Relaxed structures: Al3NPAs

A uniaxial stress strained Al3NPAs along [1-100]. Positive strain is tensile. Indices refer to the conventional cell of the ordered crystal (P3m1). The atoms and the rest of the lattice relaxed, so that the only stress is the imposed one.

Al3NPAs (P3m1), relaxed in r2SCAN (our DFT code):
{"group": "P3m1", "cell": {"a": 3.663, "c": 18.176}, "sites": [["Al", "1a", 0, 0, 0.3078], ["Al", "1a", 0, 0, 0.8555], ["Al", "1b", "1/3", "2/3", 0.488], ["Al", "1b", "1/3", "2/3", 0.9866], ["Al", "1c", "2/3", "1/3", 0.1762], ["Al", "1c", "2/3", "1/3", 0.6771], ["As", "1c", "2/3", "1/3", 0.0433], ["As", "1c", "2/3", "1/3", 0.5436], ["N", "1a", 0, 0, 0.2039], ["N", "1b", "1/3", "2/3", 0.8828], ["P", "1a", 0, 0, 0.7264], ["P", "1b", "1/3", "2/3", 0.3587]]}

Al3NPAs (P3m1), relaxed in PBEsol (our DFT code):
{"group": "P3m1", "cell": {"a": 3.652, "c": 18.221}, "sites": [["Al", "1a", 0, 0, 0.3073], ["Al", "1a", 0, 0, 0.856], ["Al", "1b", "1/3", "2/3", 0.4875], ["Al", "1b", "1/3", "2/3", 0.9859], ["Al", "1c", "2/3", "1/3", 0.177], ["Al", "1c", "2/3", "1/3", 0.6773], ["As", "1c", "2/3", "1/3", 0.0438], ["As", "1c", "2/3", "1/3", 0.544], ["N", "1a", 0, 0, 0.2034], ["N", "1b", "1/3", "2/3", 0.8822], ["P", "1a", 0, 0, 0.727], ["P", "1b", "1/3", "2/3", 0.3586]]}

Al3NPAs (P3m1), relaxed in AM05 (VASP):
{"group": "P3m1", "cell": {"a": 3.655, "c": 18.241}, "sites": [["Al", "1a", 0, 0, 0.3072], ["Al", "1a", 0, 0, 0.8561], ["Al", "1b", "1/3", "2/3", 0.4873], ["Al", "1b", "1/3", "2/3", 0.9856], ["Al", "1c", "2/3", "1/3", 0.1772], ["Al", "1c", "2/3", "1/3", 0.6775], ["As", "1c", "2/3", "1/3", 0.0438], ["As", "1c", "2/3", "1/3", 0.5441], ["N", "1a", 0, 0, 0.2034], ["N", "1b", "1/3", "2/3", 0.8821], ["P", "1a", 0, 0, 0.7271], ["P", "1b", "1/3", "2/3", 0.3585]]}

Al3NPAs (P3m1), relaxed in vdW-DF2 (VASP):
{"group": "P3m1", "cell": {"a": 3.758, "c": 18.499}, "sites": [["Al", "1a", 0, 0, 0.31], ["Al", "1a", 0, 0, 0.8535], ["Al", "1b", "1/3", "2/3", 0.488], ["Al", "1b", "1/3", "2/3", 0.9865], ["Al", "1c", "2/3", "1/3", 0.1764], ["Al", "1c", "2/3", "1/3", 0.6774], ["As", "1c", "2/3", "1/3", 0.0425], ["As", "1c", "2/3", "1/3", 0.5429], ["N", "1a", 0, 0, 0.2063], ["N", "1b", "1/3", "2/3", 0.883], ["P", "1a", 0, 0, 0.7247], ["P", "1b", "1/3", "2/3", 0.359]]}

Al3NPAs (P3m1), relaxed in r2SCAN+D4 (our DFT code):
{"group": "P3m1", "cell": {"a": 3.65, "c": 18.133}, "sites": [["Al", "1a", 0, 0, 0.3077], ["Al", "1a", 0, 0, 0.8555], ["Al", "1b", "1/3", "2/3", 0.4879], ["Al", "1b", "1/3", "2/3", 0.9866], ["Al", "1c", "2/3", "1/3", 0.1762], ["Al", "1c", "2/3", "1/3", 0.6771], ["As", "1c", "2/3", "1/3", 0.0434], ["As", "1c", "2/3", "1/3", 0.5437], ["N", "1a", 0, 0, 0.2038], ["N", "1b", "1/3", "2/3", 0.8827], ["P", "1a", 0, 0, 0.7266], ["P", "1b", "1/3", "2/3", 0.3587]]}

Al3NPAs (P3m1), relaxed in HSE06 (our DFT code):
{"group": "P3m1", "cell": {"a": 3.662, "c": 18.129}, "sites": [["Al", "1a", 0, 0, 0.3078], ["Al", "1a", 0, 0, 0.8558], ["Al", "1b", "1/3", "2/3", 0.4882], ["Al", "1b", "1/3", "2/3", 0.9872], ["Al", "1c", "2/3", "1/3", 0.1758], ["Al", "1c", "2/3", "1/3", 0.6771], ["As", "1c", "2/3", "1/3", 0.043], ["As", "1c", "2/3", "1/3", 0.5434], ["N", "1a", 0, 0, 0.2038], ["N", "1b", "1/3", "2/3", 0.883], ["P", "1a", 0, 0, 0.7267], ["P", "1b", "1/3", "2/3", 0.3584]]}

Al3NPAs (P3m1), relaxed in CAM-B3LYP (VASP):
{"group": "P3m1", "cell": {"a": 3.655, "c": 18.123}, "sites": [["Al", "1a", 0, 0, 0.3085], ["Al", "1a", 0, 0, 0.8546], ["Al", "1b", "1/3", "2/3", 0.4884], ["Al", "1b", "1/3", "2/3", 0.9874], ["Al", "1c", "2/3", "1/3", 0.1754], ["Al", "1c", "2/3", "1/3", 0.6767], ["As", "1c", "2/3", "1/3", 0.0428], ["As", "1c", "2/3", "1/3", 0.5432], ["N", "1a", 0, 0, 0.2047], ["N", "1b", "1/3", "2/3", 0.8835], ["P", "1a", 0, 0, 0.7259], ["P", "1b", "1/3", "2/3", 0.3588]]}

Al3NPAs (P3m1), -1% uniaxial strain along [1-100], relaxed in r2SCAN (our DFT code):
{"group": "Cm", "cell": {"a": 6.281, "b": 3.681, "c": 18.198, "beta": 90.26}, "sites": [["Al", "2a", 0.1661, 0.5, 0.6923], ["Al", "2a", 0.1689, 0.5, 0.1446], ["Al", "2a", 0.3321, 0, 0.323], ["Al", "2a", 0.3362, 0, 0.8238], ["Al", "2a", 0.4989, 0.5, 0.0134], ["Al", "2a", 0.4989, 0.5, 0.5121], ["As", "2a", 0.3338, 0, 0.4563], ["As", "2a", 0.334, 0, 0.9566], ["N", "2a", 0.1652, 0.5, 0.7961], ["N", "2a", 0.4983, 0.5, 0.1171], ["P", "2a", 0.0008, 0, 0.6412], ["P", "2a", 0.1668, 0.5, 0.2735]]}

Al3NPAs (P3m1), -1% uniaxial strain along [1-100], relaxed in PBEsol (our DFT code):
{"group": "Cm", "cell": {"a": 6.262, "b": 3.671, "c": 18.248, "beta": 90.32}, "sites": [["Al", "2a", 0.1669, 0.5, 0.693], ["Al", "2a", 0.1677, 0.5, 0.1438], ["Al", "2a", 0.3316, 0, 0.3225], ["Al", "2a", 0.3359, 0, 0.8232], ["Al", "2a", 0.4985, 0.5, 0.0142], ["Al", "2a", 0.4985, 0.5, 0.5129], ["As", "2a", 0.3342, 0, 0.4557], ["As", "2a", 0.3342, 0, 0.9561], ["N", "2a", 0.1662, 0.5, 0.7967], ["N", "2a", 0.4984, 0.5, 0.1178], ["P", "2a", 0.0016, 0, 0.6414], ["P", "2a", 0.1662, 0.5, 0.2727]]}

Al3NPAs (P3m1), -1% uniaxial strain along [1-100], relaxed in vdW-DF2 (VASP):
{"group": "Cm", "cell": {"a": 6.442, "b": 3.78, "c": 18.516, "beta": 90.17}, "sites": [["Al", "2a", 0.165, 0.5, 0.6901], ["Al", "2a", 0.171, 0.5, 0.1465], ["Al", "2a", 0.3327, 0, 0.3226], ["Al", "2a", 0.3375, 0, 0.8236], ["Al", "2a", 0.4985, 0.5, 0.5121], ["Al", "2a", 0.4987, 0.5, 0.0136], ["As", "2a", 0.3338, 0, 0.4571], ["As", "2a", 0.3345, 0, 0.9574], ["N", "2a", 0.1633, 0.5, 0.7937], ["N", "2a", 0.4974, 0.5, 0.117], ["P", "2a", 0.1676, 0.5, 0.2752], ["P", "2a", 0.4998, 0.5, 0.641]]}

Al3NPAs (P3m1), -1% uniaxial strain along [1-100], relaxed in r2SCAN+D4 (our DFT code):
{"group": "Cm", "cell": {"a": 6.258, "b": 3.667, "c": 18.156, "beta": 90.27}, "sites": [["Al", "2a", 0.1663, 0.5, 0.6924], ["Al", "2a", 0.1686, 0.5, 0.1445], ["Al", "2a", 0.332, 0, 0.323], ["Al", "2a", 0.336, 0, 0.8238], ["Al", "2a", 0.4989, 0.5, 0.0135], ["Al", "2a", 0.499, 0.5, 0.5122], ["As", "2a", 0.3339, 0, 0.4562], ["As", "2a", 0.3339, 0, 0.9564], ["N", "2a", 0.1655, 0.5, 0.7962], ["N", "2a", 0.4984, 0.5, 0.1173], ["P", "2a", 0.001, 0, 0.6412], ["P", "2a", 0.1666, 0.5, 0.2733]]}

Al3NPAs (P3m1), -1% uniaxial strain along [1-100], relaxed in HSE06 (our DFT code):
{"group": "Cm", "cell": {"a": 6.28, "b": 3.673, "c": 18.154, "beta": 90.24}, "sites": [["Al", "2a", 0.0001, 0, 0.5118], ["Al", "2a", 0.1666, 0.5, 0.6923], ["Al", "2a", 0.1684, 0.5, 0.1444], ["Al", "2a", 0.3323, 0, 0.3231], ["Al", "2a", 0.3361, 0, 0.8242], ["Al", "2a", 0.4986, 0.5, 0.0129], ["As", "2a", 0.332, 0, 0.9568], ["As", "2a", 0.3338, 0, 0.4565], ["N", "2a", 0.1659, 0.5, 0.7962], ["N", "2a", 0.4985, 0.5, 0.117], ["P", "2a", 0.001, 0, 0.6415], ["P", "2a", 0.1667, 0.5, 0.2732]]}

Al3NPAs (P3m1), -1% uniaxial strain along [1-100], relaxed in CAM-B3LYP (our DFT code):
{"group": "Cm", "cell": {"a": 6.28, "b": 3.676, "c": 18.132, "beta": 90.19}, "sites": [["Al", "2a", 0.1656, 0.5, 0.6918], ["Al", "2a", 0.1698, 0.5, 0.1451], ["Al", "2a", 0.3325, 0, 0.3233], ["Al", "2a", 0.336, 0, 0.8249], ["Al", "2a", 0.4991, 0.5, 0.5117], ["Al", "2a", 0.4998, 0.5, 0.0125], ["As", "2a", 0.3334, 0, 0.4567], ["As", "2a", 0.3337, 0, 0.9572], ["N", "2a", 0.1644, 0.5, 0.7954], ["N", "2a", 0.4983, 0.5, 0.1164], ["P", "2a", 0.0001, 0, 0.6412], ["P", "2a", 0.1672, 0.5, 0.2739]]}

Al3NPAs (P3m1), +1% uniaxial strain along [1-100], relaxed in r2SCAN (our DFT code):
{"group": "Cm", "cell": {"a": 6.408, "b": 3.644, "c": 18.157, "beta": 90.18}, "sites": [["Al", "2a", 0.1656, 0.5, 0.3228], ["Al", "2a", 0.171, 0.5, 0.8237], ["Al", "2a", 0.3322, 0, 0.692], ["Al", "2a", 0.3375, 0, 0.1445], ["Al", "2a", 0.4985, 0.5, 0.5119], ["Al", "2a", 0.4989, 0.5, 0.0133], ["As", "2a", 0.1669, 0.5, 0.4565], ["As", "2a", 0.1674, 0.5, 0.9568], ["N", "2a", 0.3306, 0, 0.796], ["N", "2a", 0.4976, 0.5, 0.1172], ["P", "2a", 0.0003, 0, 0.6414], ["P", "2a", 0.3338, 0, 0.2737]]}

Al3NPAs (P3m1), +1% uniaxial strain along [1-100], relaxed in PBEsol (our DFT code):
{"group": "Cm", "cell": {"a": 6.389, "b": 3.629, "c": 18.208, "beta": 90.26}, "sites": [["Al", "2a", 0.1648, 0.5, 0.3224], ["Al", "2a", 0.1704, 0.5, 0.8231], ["Al", "2a", 0.3332, 0, 0.6927], ["Al", "2a", 0.3357, 0, 0.1438], ["Al", "2a", 0.4983, 0.5, 0.5126], ["Al", "2a", 0.4985, 0.5, 0.014], ["As", "2a", 0.1672, 0.5, 0.456], ["As", "2a", 0.1676, 0.5, 0.9563], ["N", "2a", 0.3319, 0, 0.7967], ["N", "2a", 0.4979, 0.5, 0.1178], ["P", "2a", 0.0014, 0, 0.6415], ["P", "2a", 0.333, 0, 0.273]]}

Al3NPAs (P3m1), +1% uniaxial strain along [1-100], relaxed in vdW-DF2 (VASP):
{"group": "Cm", "cell": {"a": 6.572, "b": 3.72, "c": 18.508, "beta": 90.22}, "sites": [["Al", "2a", 0.1677, 0.5, 0.6774], ["Al", "2a", 0.178, 0.5, 0.1762], ["Al", "2a", 0.3274, 0, 0.31], ["Al", "2a", 0.3477, 0, 0.8533], ["Al", "2a", 0.4961, 0.5, 0.488], ["Al", "2a", 0.499, 0.5, 0.9865], ["As", "2a", 0.1662, 0.5, 0.5429], ["As", "2a", 0.1691, 0.5, 0.0425], ["N", "2a", 0.3217, 0, 0.2065], ["N", "2a", 0.4934, 0.5, 0.8831], ["P", "2a", 0.337, 0, 0.7247], ["P", "2a", 0.4966, 0.5, 0.3591]]}

Al3NPAs (P3m1), +1% uniaxial strain along [1-100], relaxed in r2SCAN+D4 (our DFT code):
{"group": "Cm", "cell": {"a": 6.385, "b": 3.632, "c": 18.113, "beta": 90.2}, "sites": [["Al", "2a", 0.1654, 0.5, 0.3228], ["Al", "2a", 0.1706, 0.5, 0.8237], ["Al", "2a", 0.3324, 0, 0.6922], ["Al", "2a", 0.337, 0, 0.1445], ["Al", "2a", 0.4986, 0.5, 0.512], ["Al", "2a", 0.4989, 0.5, 0.0133], ["As", "2a", 0.1669, 0.5, 0.4564], ["As", "2a", 0.1674, 0.5, 0.9567], ["N", "2a", 0.331, 0, 0.7962], ["N", "2a", 0.4978, 0.5, 0.1173], ["P", "2a", 0.0005, 0, 0.6413], ["P", "2a", 0.3335, 0, 0.2736]]}

Al3NPAs (P3m1), +1% uniaxial strain along [1-100], relaxed in CAM-B3LYP (our DFT code):
{"group": "Cm", "cell": {"a": 6.407, "b": 3.646, "c": 18.095, "beta": 90.09}, "sites": [["Al", "2a", 0.1661, 0.5, 0.3231], ["Al", "2a", 0.1714, 0.5, 0.8247], ["Al", "2a", 0.3314, 0, 0.6914], ["Al", "2a", 0.3392, 0, 0.1452], ["Al", "2a", 0.4986, 0.5, 0.5114], ["Al", "2a", 0.4994, 0.5, 0.0124], ["As", "2a", 0.1667, 0.5, 0.457], ["As", "2a", 0.167, 0.5, 0.9574], ["N", "2a", 0.3292, 0, 0.7953], ["N", "2a", 0.4971, 0.5, 0.1164], ["P", "2a", 0.3343, 0, 0.2743], ["P", "2a", 0.4995, 0.5, 0.6413]]}

Al3NPAs (P3m1), +2% uniaxial strain along [1-100], relaxed in r2SCAN (our DFT code):
{"group": "Cm", "cell": {"a": 6.471, "b": 3.624, "c": 18.143, "beta": 90.21}, "sites": [["Al", "2a", 0.165, 0.5, 0.3228], ["Al", "2a", 0.1782, 0.5, 0.8238], ["Al", "2a", 0.3295, 0, 0.6918], ["Al", "2a", 0.3456, 0, 0.1447], ["Al", "2a", 0.496, 0.5, 0.5118], ["Al", "2a", 0.498, 0.5, 0.0132], ["As", "2a", 0.1665, 0.5, 0.4566], ["As", "2a", 0.1683, 0.5, 0.9569], ["N", "2a", 0.3249, 0, 0.7958], ["N", "2a", 0.4938, 0.5, 0.1171], ["P", "2a", 0.3349, 0, 0.2739], ["P", "2a", 0.4994, 0.5, 0.6413]]}

Al3NPAs (P3m1), +2% uniaxial strain along [1-100], relaxed in PBEsol (our DFT code):
{"group": "Cm", "cell": {"a": 6.452, "b": 3.612, "c": 18.188, "beta": 90.42}, "sites": [["Al", "2a", 0.1635, 0.5, 0.3223], ["Al", "2a", 0.175, 0.5, 0.8231], ["Al", "2a", 0.3323, 0, 0.6926], ["Al", "2a", 0.3397, 0, 0.1438], ["Al", "2a", 0.4966, 0.5, 0.5126], ["Al", "2a", 0.4978, 0.5, 0.014], ["As", "2a", 0.1672, 0.5, 0.456], ["As", "2a", 0.1683, 0.5, 0.9565], ["N", "2a", 0.3292, 0, 0.7966], ["N", "2a", 0.4955, 0.5, 0.1178], ["P", "2a", 0.002, 0, 0.6416], ["P", "2a", 0.3331, 0, 0.2731]]}

Al3NPAs (P3m1), +2% uniaxial strain along [1-100], relaxed in AM05 (VASP):
{"group": "Cm", "cell": {"a": 6.456, "b": 3.616, "c": 18.205, "beta": 90.4}, "sites": [["Al", "2a", 0.1636, 0.5, 0.3221], ["Al", "2a", 0.1751, 0.5, 0.8229], ["Al", "2a", 0.3322, 0, 0.6926], ["Al", "2a", 0.34, 0, 0.1438], ["Al", "2a", 0.4966, 0.5, 0.5127], ["Al", "2a", 0.4978, 0.5, 0.0141], ["As", "2a", 0.1672, 0.5, 0.4561], ["As", "2a", 0.1683, 0.5, 0.9565], ["N", "2a", 0.3288, 0, 0.7965], ["N", "2a", 0.4953, 0.5, 0.1179], ["P", "2a", 0.0018, 0, 0.6416], ["P", "2a", 0.3332, 0, 0.2731]]}

Al3NPAs (P3m1), +2% uniaxial strain along [1-100], relaxed in vdW-DF2 (VASP):
{"group": "Cm", "cell": {"a": 6.638, "b": 3.685, "c": 18.564, "beta": 91.5}, "sites": [["Al", "2a", 0.1751, 0.5, 0.6768], ["Al", "2a", 0.1984, 0.5, 0.1753], ["Al", "2a", 0.311, 0, 0.3107], ["Al", "2a", 0.3788, 0, 0.8519], ["Al", "2a", 0.4887, 0.5, 0.4879], ["Al", "2a", 0.499, 0.5, 0.9865], ["As", "2a", 0.1648, 0.5, 0.5429], ["As", "2a", 0.1741, 0.5, 0.0424], ["N", "2a", 0.2945, 0, 0.2079], ["N", "2a", 0.4818, 0.5, 0.8838], ["P", "2a", 0.3491, 0, 0.7242], ["P", "2a", 0.4848, 0.5, 0.3597]]}

Al3NPAs (P3m1), +2% uniaxial strain along [1-100], relaxed in r2SCAN+D4 (our DFT code):
{"group": "Cm", "cell": {"a": 6.448, "b": 3.613, "c": 18.095, "beta": 90.29}, "sites": [["Al", "2a", 0.1645, 0.5, 0.3228], ["Al", "2a", 0.1769, 0.5, 0.8238], ["Al", "2a", 0.3305, 0, 0.692], ["Al", "2a", 0.3436, 0, 0.1446], ["Al", "2a", 0.4964, 0.5, 0.5119], ["Al", "2a", 0.498, 0.5, 0.0133], ["As", "2a", 0.1667, 0.5, 0.4565], ["As", "2a", 0.168, 0.5, 0.9568], ["N", "2a", 0.3265, 0, 0.796], ["N", "2a", 0.4946, 0.5, 0.1172], ["P", "2a", 0.0001, 0, 0.6413], ["P", "2a", 0.3343, 0, 0.2738]]}

Al3NPAs (P3m1), +2% uniaxial strain along [1-100], relaxed in CAM-B3LYP (our DFT code):
{"group": "Cm", "cell": {"a": 6.471, "b": 3.62, "c": 18.087, "beta": 90.19}, "sites": [["Al", "2a", 0.1671, 0.5, 0.6767], ["Al", "2a", 0.1845, 0.5, 0.175], ["Al", "2a", 0.325, 0, 0.3089], ["Al", "2a", 0.3559, 0, 0.8543], ["Al", "2a", 0.4948, 0.5, 0.4887], ["Al", "2a", 0.4981, 0.5, 0.9878], ["As", "2a", 0.1657, 0.5, 0.5429], ["As", "2a", 0.1681, 0.5, 0.0425], ["N", "2a", 0.3172, 0, 0.2051], ["N", "2a", 0.4902, 0.5, 0.8839], ["P", "2a", 0.3378, 0, 0.7255], ["P", "2a", 0.4955, 0.5, 0.3588]]}

Al3NPAs (P3m1), +2% uniaxial strain along [1-100], other dimensions held, relaxed in r2SCAN (our DFT code):
{"group": "Cm", "cell": {"a": 6.472, "b": 3.663, "c": 18.177, "beta": 90.0}, "sites": [["Al", "2a", 0.1656, 0.5, 0.3228], ["Al", "2a", 0.1748, 0.5, 0.8238], ["Al", "2a", 0.3305, 0, 0.6917], ["Al", "2a", 0.3422, 0, 0.1447], ["Al", "2a", 0.4972, 0.5, 0.5117], ["Al", "2a", 0.4987, 0.5, 0.0131], ["As", "2a", 0.1666, 0.5, 0.4568], ["As", "2a", 0.1681, 0.5, 0.9571], ["N", "2a", 0.3268, 0, 0.7957], ["N", "2a", 0.4954, 0.5, 0.117], ["P", "2a", 0.3346, 0, 0.2742], ["P", "2a", 0.4994, 0.5, 0.6415]]}

Al3NPAs (P3m1), +2% uniaxial strain along [1-100], other dimensions held, relaxed in PBEsol (our DFT code):
{"group": "Cm", "cell": {"a": 6.452, "b": 3.652, "c": 18.218, "beta": 90.0}, "sites": [["Al", "2a", 0.1642, 0.5, 0.3224], ["Al", "2a", 0.1724, 0.5, 0.823], ["Al", "2a", 0.3326, 0, 0.6923], ["Al", "2a", 0.3381, 0, 0.144], ["Al", "2a", 0.4974, 0.5, 0.5123], ["Al", "2a", 0.4987, 0.5, 0.0138], ["As", "2a", 0.1672, 0.5, 0.4564], ["As", "2a", 0.1687, 0.5, 0.9567], ["N", "2a", 0.3296, 0, 0.7963], ["N", "2a", 0.4963, 0.5, 0.1177], ["P", "2a", 0.0017, 0, 0.6416], ["P", "2a", 0.3333, 0, 0.2735]]}

Al3NPAs (P3m1), +2% uniaxial strain along [1-100], other dimensions held, relaxed in vdW-DF2 (VASP):
{"group": "Cm", "cell": {"a": 6.638, "b": 3.757, "c": 18.503, "beta": 90.0}, "sites": [["Al", "2a", 0.1699, 0.5, 0.3225], ["Al", "2a", 0.183, 0.5, 0.8238], ["Al", "2a", 0.3244, 0, 0.6896], ["Al", "2a", 0.3539, 0, 0.1469], ["Al", "2a", 0.4952, 0.5, 0.5117], ["Al", "2a", 0.4987, 0.5, 0.0133], ["As", "2a", 0.1651, 0.5, 0.4575], ["As", "2a", 0.1686, 0.5, 0.9579], ["N", "2a", 0.3174, 0, 0.7931], ["N", "2a", 0.4917, 0.5, 0.1167], ["P", "2a", 0.3389, 0, 0.2758], ["P", "2a", 0.4933, 0.5, 0.6411]]}

Al3NPAs (P3m1), +2% uniaxial strain along [1-100], other dimensions held, relaxed in r2SCAN+D4 (our DFT code):
{"group": "Cm", "cell": {"a": 6.448, "b": 3.65, "c": 18.134, "beta": 90.0}, "sites": [["Al", "2a", 0.1652, 0.5, 0.3227], ["Al", "2a", 0.174, 0.5, 0.8237], ["Al", "2a", 0.3311, 0, 0.6918], ["Al", "2a", 0.3411, 0, 0.1446], ["Al", "2a", 0.4973, 0.5, 0.5117], ["Al", "2a", 0.4987, 0.5, 0.0132], ["As", "2a", 0.1667, 0.5, 0.4567], ["As", "2a", 0.1681, 0.5, 0.957], ["N", "2a", 0.3277, 0, 0.7959], ["N", "2a", 0.4957, 0.5, 0.1171], ["P", "2a", 0, 0, 0.6414], ["P", "2a", 0.3342, 0, 0.274]]}

Al3NPAs (P3m1), +2% uniaxial strain along [1-100], other dimensions held, relaxed in HSE06 (our DFT code):
{"group": "Cm", "cell": {"a": 6.47, "b": 3.662, "c": 18.129, "beta": 90.0}, "sites": [["Al", "2a", 0.1657, 0.5, 0.3228], ["Al", "2a", 0.1746, 0.5, 0.8242], ["Al", "2a", 0.3301, 0, 0.6918], ["Al", "2a", 0.3433, 0, 0.1445], ["Al", "2a", 0.4976, 0.5, 0.5114], ["Al", "2a", 0.4995, 0.5, 0.0125], ["As", "2a", 0.1662, 0.5, 0.457], ["As", "2a", 0.1675, 0.5, 0.9575], ["N", "2a", 0.3264, 0, 0.7958], ["N", "2a", 0.4953, 0.5, 0.1168], ["P", "2a", 0.3347, 0, 0.2739], ["P", "2a", 0.499, 0.5, 0.6418]]}

Al3NPAs (P3m1), +2% uniaxial strain along [1-100], other dimensions held, relaxed in CAM-B3LYP (our DFT code):
{"group": "Cm", "cell": {"a": 6.471, "b": 3.663, "c": 18.115, "beta": 90.0}, "sites": [["Al", "2a", 0.167, 0.5, 0.323], ["Al", "2a", 0.1774, 0.5, 0.8248], ["Al", "2a", 0.3285, 0, 0.6912], ["Al", "2a", 0.3467, 0, 0.1454], ["Al", "2a", 0.4969, 0.5, 0.5113], ["Al", "2a", 0.4988, 0.5, 0.0122], ["As", "2a", 0.166, 0.5, 0.4573], ["As", "2a", 0.1672, 0.5, 0.9577], ["N", "2a", 0.3239, 0, 0.7949], ["N", "2a", 0.4942, 0.5, 0.1162], ["P", "2a", 0.336, 0, 0.2746], ["P", "2a", 0.4973, 0.5, 0.6414]]}
